Relaxed structures: Y2Rh5P2

One point defect at a time was put into Y2Rh5P2: Y vacancy (16-fold site); Rh vacancy (14-fold site). The perfect cell has 36 atoms. Its lattice was held, and the atoms relaxed.

A neutral Y vacancy (16-fold site) in Y2Rh5P2 (P4/mmm), 36-atom cell, relaxed in r2SCAN:
{"group": "I4/mmm", "cell": {"a": 8.152, "c": 17.368}, "sites": [["P", "16m", 0.2467, 0.2467, 0.0698], ["Rh", "8f", 0.25, 0.25, 0.25], ["Rh", "16n", 0, 0.249, 0.3723], ["Rh", "16n", 0, 0.2503, 0.1292], ["Y", "2b", 0, 0, 0.5], ["Y", "4c", 0, 0.5, 0], ["Y", "4d", 0, 0.5, 0.25], ["Y", "4e", 0, 0, 0.2502]]}

A neutral Y vacancy (16-fold site) in Y2Rh5P2 (P4/mmm), 36-atom cell, relaxed in PBEsol:
{"group": "I4/mmm", "cell": {"a": 8.093, "c": 17.234}, "sites": [["P", "16m", 0.2467, 0.2467, 0.069], ["Rh", "8f", 0.25, 0.25, 0.25], ["Rh", "16n", 0, 0.2491, 0.3715], ["Rh", "16n", 0, 0.2502, 0.13], ["Y", "2b", 0, 0, 0.5], ["Y", "4c", 0, 0.5, 0], ["Y", "4d", 0, 0.5, 0.25], ["Y", "4e", 0, 0, 0.2502]]}

A neutral Rh vacancy (14-fold site) in Y2Rh5P2 (P4/mmm), 36-atom cell, relaxed in r2SCAN:
{"group": "I4/mmm", "cell": {"a": 8.152, "c": 17.368}, "sites": [["P", "4e", 0, 0, 0.1807], ["P", "4e", 0, 0, 0.3202], ["P", "8g", 0, 0.5, 0.178], ["Rh", "2b", 0, 0, 0.5], ["Rh", "4c", 0, 0.5, 0], ["Rh", "16n", 0, 0.2496, 0.1227], ["Rh", "16n", 0, 0.2498, 0.3795], ["Y", "8f", 0.25, 0.25, 0.25], ["Y", "8h", 0.2477, 0.2477, 0]]}

A neutral Rh vacancy (14-fold site) in Y2Rh5P2 (P4/mmm), 36-atom cell, relaxed in PBEsol:
{"group": "I4/mmm", "cell": {"a": 8.093, "c": 17.234}, "sites": [["P", "4e", 0, 0, 0.1799], ["P", "4e", 0, 0, 0.3185], ["P", "8g", 0, 0.5, 0.1795], ["Rh", "2a", 0, 0, 0], ["Rh", "4c", 0, 0.5, 0], ["Rh", "16n", 0, 0.2499, 0.3776], ["Rh", "16n", 0, 0.2501, 0.1198], ["Y", "8f", 0.25, 0.25, 0.25], ["Y", "8h", 0.2468, 0.2468, 0.5]]}
